Relaxed structures: CoCu4Al2

One point defect at a time was put into CoCu4Al2: Cu-on-Al antisite (site 1 of 2); Cu vacancy (next to 4 Al, 4 Co and 4 Cu). The perfect cell has 35 atoms. Its lattice was held, and the atoms relaxed.

CoCu4Al2 (I4mm), spin-polarized, relaxed in r2SCAN:
{"group": "I4mm", "cell": {"a": 2.655, "c": 24.845}, "sites": [["Al", "2a", 0, 0, 0.4358], ["Al", "2a", 0, 0, 0.8489], ["Co", "2a", 0, 0, 0.5767], ["Cu", "2a", 0, 0, 0.0065], ["Cu", "2a", 0, 0, 0.144], ["Cu", "2a", 0, 0, 0.2781], ["Cu", "2a", 0, 0, 0.71]]}

A neutral Cu-on-Al antisite (site 1 of 2) in CoCu4Al2 (I4mm), 35-atom cell, spin-polarized, relaxed in r2SCAN:
{"group": "I4", "cell": {"a": 5.937, "c": 24.845}, "sites": [["Al", "2a", 0, 0, 0.3672], ["Al", "8c", 0.099, 0.3011, 0.8654], ["Al", "8c", 0.1154, 0.3035, 0.4513], ["Co", "2a", 0, 0, 0.224], ["Co", "8c", 0.1005, 0.302, 0.7239], ["Cu", "2a", 0, 0, 0.0896], ["Cu", "2a", 0, 0, 0.5203], ["Cu", "2a", 0, 0, 0.6566], ["Cu", "2a", 0, 0, 0.7938], ["Cu", "2a", 0, 0, 0.9408], ["Cu", "8c", 0.0977, 0.2982, 0.0212], ["Cu", "8c", 0.0993, 0.2991, 0.5893], ["Cu", "8c", 0.1003, 0.2999, 0.1559], ["Cu", "8c", 0.1004, 0.2989, 0.295]]}

A neutral Cu-on-Al antisite (site 1 of 2) in CoCu4Al2 (I4mm), 35-atom cell, spin-polarized, relaxed in PBEsol:
{"group": "I4", "cell": {"a": 5.953, "c": 24.402}, "sites": [["Al", "2a", 0, 0, 0.3652], ["Al", "8c", 0.0989, 0.301, 0.8634], ["Al", "8c", 0.1156, 0.3035, 0.4517], ["Co", "2a", 0, 0, 0.2235], ["Co", "8c", 0.1002, 0.3026, 0.7236], ["Cu", "2a", 0, 0, 0.0913], ["Cu", "2a", 0, 0, 0.5214], ["Cu", "2a", 0, 0, 0.6584], ["Cu", "2a", 0, 0, 0.7913], ["Cu", "2a", 0, 0, 0.9406], ["Cu", "8c", 0.0974, 0.2976, 0.0222], ["Cu", "8c", 0.0992, 0.2992, 0.5908], ["Cu", "8c", 0.1009, 0.3001, 0.1577], ["Cu", "8c", 0.1011, 0.2985, 0.2926]]}

A neutral Cu vacancy (next to 4 Al, 4 Co and 4 Cu) in CoCu4Al2 (I4mm), 35-atom cell, spin-polarized, relaxed in r2SCAN (doubtful: the cells may be in different spin or electronic states, so their differences needn't come from the stated change):
{"group": "I4", "cell": {"a": 5.937, "c": 24.845}, "sites": [["Al", "2a", 0, 0, 0.1476], ["Al", "2a", 0, 0, 0.5654], ["Al", "8c", 0.0966, 0.3001, 0.6503], ["Al", "8c", 0.0998, 0.2977, 0.0617], ["Co", "2a", 0, 0, 0.4232], ["Co", "8c", 0.0977, 0.2917, 0.9261], ["Cu", "2a", 0, 0, 0.2916], ["Cu", "2a", 0, 0, 0.7219], ["Cu", "2a", 0, 0, 0.8567], ["Cu", "8c", 0.0931, 0.2977, 0.4932], ["Cu", "8c", 0.0989, 0.2971, 0.2208], ["Cu", "8c", 0.1008, 0.3017, 0.7902], ["Cu", "8c", 0.1011, 0.3027, 0.3583]]}

A neutral Cu vacancy (next to 4 Al, 4 Co and 4 Cu) in CoCu4Al2 (I4mm), 35-atom cell, spin-polarized, relaxed in PBEsol:
{"group": "I4", "cell": {"a": 5.953, "c": 24.402}, "sites": [["Al", "2a", 0, 0, 0.1476], ["Al", "2a", 0, 0, 0.5639], ["Al", "8c", 0.0967, 0.3004, 0.6508], ["Al", "8c", 0.0993, 0.2958, 0.0584], ["Co", "2a", 0, 0, 0.4225], ["Co", "8c", 0.0972, 0.2752, 0.9266], ["Cu", "2a", 0, 0, 0.294], ["Cu", "2a", 0, 0, 0.7235], ["Cu", "2a", 0, 0, 0.8552], ["Cu", "8c", 0.0881, 0.2976, 0.4905], ["Cu", "8c", 0.0971, 0.3059, 0.3606], ["Cu", "8c", 0.0992, 0.2967, 0.2222], ["Cu", "8c", 0.1028, 0.3031, 0.7915]]}
